Relaxed structures: MoRu2Ni2

In MoRu2Ni2, one Mo atom in 5 was replaced by W or Pb. All runs used one cell of 25 atoms, in which the atoms and the lattice relaxed.

MoRu2Ni2 (I4mm), relaxed in HSE06:
{"group": "I4mm", "cell": {"a": 2.618, "c": 18.337}, "sites": [["Mo", "2a", 0, 0, 0.4023], ["Ni", "2a", 0, 0, 0.004], ["Ni", "2a", 0, 0, 0.1969], ["Ru", "2a", 0, 0, 0.6025], ["Ru", "2a", 0, 0, 0.7943]]}

MoRu2Ni2 (I4mm), relaxed in HISS:
{"group": "I4mm", "cell": {"a": 2.613, "c": 18.218}, "sites": [["Mo", "2a", 0, 0, 0.4022], ["Ni", "2a", 0, 0, 0.0032], ["Ni", "2a", 0, 0, 0.1973], ["Ru", "2a", 0, 0, 0.6028], ["Ru", "2a", 0, 0, 0.7946]]}

W substituting for Mo in MoRu2Ni2 (I4mm), 1 in 5, relaxed in r2SCAN:
{"group": "I4", "cell": {"a": 5.889, "c": 18.402}, "sites": [["Mo", "8c", 0.0973, 0.701, 0.5028], ["Ni", "2a", 0, 0, 0.6049], ["Ni", "2a", 0, 0, 0.7967], ["Ni", "8c", 0.0994, 0.7015, 0.1043], ["Ni", "8c", 0.1003, 0.6998, 0.2969], ["Ru", "2a", 0, 0, 0.2024], ["Ru", "2a", 0, 0, 0.3938], ["Ru", "8c", 0.1, 0.7007, 0.8939], ["Ru", "8c", 0.1004, 0.6996, 0.702], ["W", "2a", 0, 0, 0.0027]]}

W substituting for Mo in MoRu2Ni2 (I4mm), 1 in 5, relaxed in PBEsol:
{"group": "I4", "cell": {"a": 5.859, "c": 18.363}, "sites": [["Mo", "8c", 0.0973, 0.701, 0.5027], ["Ni", "2a", 0, 0, 0.6047], ["Ni", "2a", 0, 0, 0.7968], ["Ni", "8c", 0.0995, 0.7013, 0.1042], ["Ni", "8c", 0.1003, 0.6998, 0.297], ["Ru", "2a", 0, 0, 0.2021], ["Ru", "2a", 0, 0, 0.3942], ["Ru", "8c", 0.1, 0.7004, 0.8943], ["Ru", "8c", 0.1003, 0.6996, 0.7018], ["W", "2a", 0, 0, 0.0026]]}

W substituting for Mo in MoRu2Ni2 (I4mm), 1 in 5, relaxed in r2SCAN+rVV10:
{"group": "I4", "cell": {"a": 5.874, "c": 18.33}, "sites": [["Mo", "8c", 0.0975, 0.7009, 0.5028], ["Ni", "2a", 0, 0, 0.6049], ["Ni", "2a", 0, 0, 0.7967], ["Ni", "8c", 0.0994, 0.7013, 0.1044], ["Ni", "8c", 0.1002, 0.6998, 0.2969], ["Ru", "2a", 0, 0, 0.2023], ["Ru", "2a", 0, 0, 0.3937], ["Ru", "8c", 0.1, 0.7007, 0.8937], ["Ru", "8c", 0.1004, 0.6997, 0.702], ["W", "2a", 0, 0, 0.0029]]}

W substituting for Mo in MoRu2Ni2 (I4mm), 1 in 5, relaxed in HSE06:
{"group": "I4", "cell": {"a": 5.869, "c": 18.276}, "sites": [["Mo", "8c", 0.0959, 0.7018, 0.5025], ["Ni", "2a", 0, 0, 0.6044], ["Ni", "2a", 0, 0, 0.7965], ["Ni", "8c", 0.0992, 0.7014, 0.1036], ["Ni", "8c", 0.1005, 0.6999, 0.2969], ["Ru", "2a", 0, 0, 0.2029], ["Ru", "2a", 0, 0, 0.3944], ["Ru", "8c", 0.1003, 0.7012, 0.8943], ["Ru", "8c", 0.1008, 0.6993, 0.7026], ["W", "2a", 0, 0, 0.0019]]}

W substituting for Mo in MoRu2Ni2 (I4mm), 1 in 5, relaxed in HISS:
{"group": "I4", "cell": {"a": 5.861, "c": 18.141}, "sites": [["Mo", "8c", 0.0959, 0.7018, 0.5024], ["Ni", "2a", 0, 0, 0.6035], ["Ni", "2a", 0, 0, 0.7968], ["Ni", "8c", 0.0991, 0.7016, 0.1028], ["Ni", "8c", 0.1003, 0.7, 0.2974], ["Ru", "2a", 0, 0, 0.2031], ["Ru", "2a", 0, 0, 0.3951], ["Ru", "8c", 0.1005, 0.702, 0.8944], ["Ru", "8c", 0.1009, 0.6991, 0.703], ["W", "2a", 0, 0, 0.0015]]}

Pb substituting for Mo in MoRu2Ni2 (I4mm), 1 in 5, relaxed in r2SCAN:
{"group": "I4", "cell": {"a": 5.97, "c": 18.3}, "sites": [["Mo", "8c", 0.0798, 0.7077, 0.5001], ["Ni", "2a", 0, 0, 0.6045], ["Ni", "2a", 0, 0, 0.7972], ["Ni", "8c", 0.0949, 0.6991, 0.2963], ["Ni", "8c", 0.1048, 0.6826, 0.1078], ["Pb", "2a", 0, 0, 0.0098], ["Ru", "2a", 0, 0, 0.2028], ["Ru", "2a", 0, 0, 0.3922], ["Ru", "8c", 0.1016, 0.696, 0.8916], ["Ru", "8c", 0.1027, 0.702, 0.7026]]}

Pb substituting for Mo in MoRu2Ni2 (I4mm), 1 in 5, relaxed in PBEsol:
{"group": "I4", "cell": {"a": 5.936, "c": 18.272}, "sites": [["Mo", "8c", 0.0799, 0.7066, 0.5002], ["Ni", "2a", 0, 0, 0.6042], ["Ni", "2a", 0, 0, 0.7973], ["Ni", "8c", 0.0953, 0.6994, 0.2964], ["Ni", "8c", 0.1046, 0.6832, 0.1075], ["Pb", "2a", 0, 0, 0.0093], ["Ru", "2a", 0, 0, 0.2023], ["Ru", "2a", 0, 0, 0.3932], ["Ru", "8c", 0.1015, 0.6959, 0.892], ["Ru", "8c", 0.1026, 0.7019, 0.7024]]}

Pb substituting for Mo in MoRu2Ni2 (I4mm), 1 in 5, relaxed in r2SCAN+rVV10:
{"group": "I4", "cell": {"a": 5.954, "c": 18.227}, "sites": [["Mo", "8c", 0.0806, 0.7073, 0.5002], ["Ni", "2a", 0, 0, 0.6045], ["Ni", "2a", 0, 0, 0.7972], ["Ni", "8c", 0.0948, 0.6991, 0.2963], ["Ni", "8c", 0.1046, 0.683, 0.1077], ["Pb", "2a", 0, 0, 0.0099], ["Ru", "2a", 0, 0, 0.2028], ["Ru", "2a", 0, 0, 0.3922], ["Ru", "8c", 0.1016, 0.6965, 0.8916], ["Ru", "8c", 0.1027, 0.7021, 0.7026]]}

Pb substituting for Mo in MoRu2Ni2 (I4mm), 1 in 5, relaxed in HSE06:
{"group": "I4", "cell": {"a": 5.958, "c": 18.133}, "sites": [["Mo", "8c", 0.0801, 0.7088, 0.4987], ["Ni", "2a", 0, 0, 0.6031], ["Ni", "2a", 0, 0, 0.7973], ["Ni", "8c", 0.093, 0.6985, 0.2962], ["Ni", "8c", 0.1046, 0.6826, 0.1074], ["Pb", "2a", 0, 0, 0.0111], ["Ru", "2a", 0, 0, 0.2041], ["Ru", "2a", 0, 0, 0.3918], ["Ru", "8c", 0.1019, 0.6968, 0.8926], ["Ru", "8c", 0.1031, 0.7044, 0.7031]]}

Pb substituting for Mo in MoRu2Ni2 (I4mm), 1 in 5, relaxed in HISS:
{"group": "I4", "cell": {"a": 6.003, "c": 17.701}, "sites": [["Mo", "8c", 0.0851, 0.7095, 0.4964], ["Ni", "2a", 0, 0, 0.6024], ["Ni", "2a", 0, 0, 0.797], ["Ni", "8c", 0.0906, 0.6978, 0.2961], ["Ni", "8c", 0.1053, 0.6793, 0.1073], ["Pb", "2a", 0, 0, 0.0144], ["Ru", "2a", 0, 0, 0.2047], ["Ru", "2a", 0, 0, 0.3931], ["Ru", "8c", 0.1033, 0.7056, 0.7034], ["Ru", "8c", 0.1041, 0.7004, 0.8938]]}
